Relaxed structures: SrLa2Cu2O6

A uniaxial stress strained SrLa2Cu2O6 along [100]. Positive strain is tensile. Indices refer to the conventional cell of the ordered crystal (I4/mmm). The atoms and the rest of the lattice relaxed, so that the only stress is the imposed one.

SrLa2Cu2O6 (I4/mmm), unstable to distortion according to a learned potential, relaxed in PBEsol (VASP):
{"group": "I4/mmm", "cell": {"a": 3.826, "c": 19.69}, "sites": [["Cu", "4e", 0, 0, 0.4105], ["La", "4e", 0, 0, 0.1769], ["O", "4e", 0, 0, 0.2939], ["O", "8g", 0, 0.5, 0.0889], ["Sr", "2a", 0, 0, 0]]}

SrLa2Cu2O6 (I4/mmm), -1% uniaxial strain along [100], relaxed in PBEsol (VASP):
{"group": "Immm", "cell": {"a": 3.788, "b": 3.835, "c": 19.749}, "sites": [["Cu", "4i", 0, 0, 0.4108], ["La", "4i", 0, 0, 0.177], ["O", "4i", 0, 0, 0.2939], ["O", "4j", 0, 0.5, 0.0886], ["O", "4j", 0, 0.5, 0.411], ["Sr", "2a", 0, 0, 0]]}

SrLa2Cu2O6 (I4/mmm), -2% uniaxial strain along [100], relaxed in PBEsol (VASP):
{"group": "Immm", "cell": {"a": 3.75, "b": 3.844, "c": 19.808}, "sites": [["Cu", "4i", 0, 0, 0.4111], ["La", "4i", 0, 0, 0.1771], ["O", "4i", 0, 0, 0.2939], ["O", "4j", 0, 0.5, 0.0883], ["O", "4j", 0, 0.5, 0.4109], ["Sr", "2a", 0, 0, 0]]}

SrLa2Cu2O6 (I4/mmm), -3% uniaxial strain along [100], relaxed in PBEsol (VASP):
{"group": "Immm", "cell": {"a": 3.712, "b": 3.854, "c": 19.87}, "sites": [["Cu", "4i", 0, 0, 0.4114], ["La", "4i", 0, 0, 0.1772], ["O", "4i", 0, 0, 0.2939], ["O", "4j", 0, 0.5, 0.088], ["O", "4j", 0, 0.5, 0.4107], ["Sr", "2a", 0, 0, 0]]}

SrLa2Cu2O6 (I4/mmm), -3% uniaxial strain along [100], other dimensions held, relaxed in PBEsol (VASP):
{"group": "Immm", "cell": {"a": 3.712, "b": 3.826, "c": 19.69}, "sites": [["Cu", "4i", 0, 0, 0.4122], ["La", "4i", 0, 0, 0.177], ["O", "4i", 0, 0, 0.2943], ["O", "4j", 0, 0.5, 0.0879], ["O", "4j", 0, 0.5, 0.4112], ["Sr", "2a", 0, 0, 0]]}
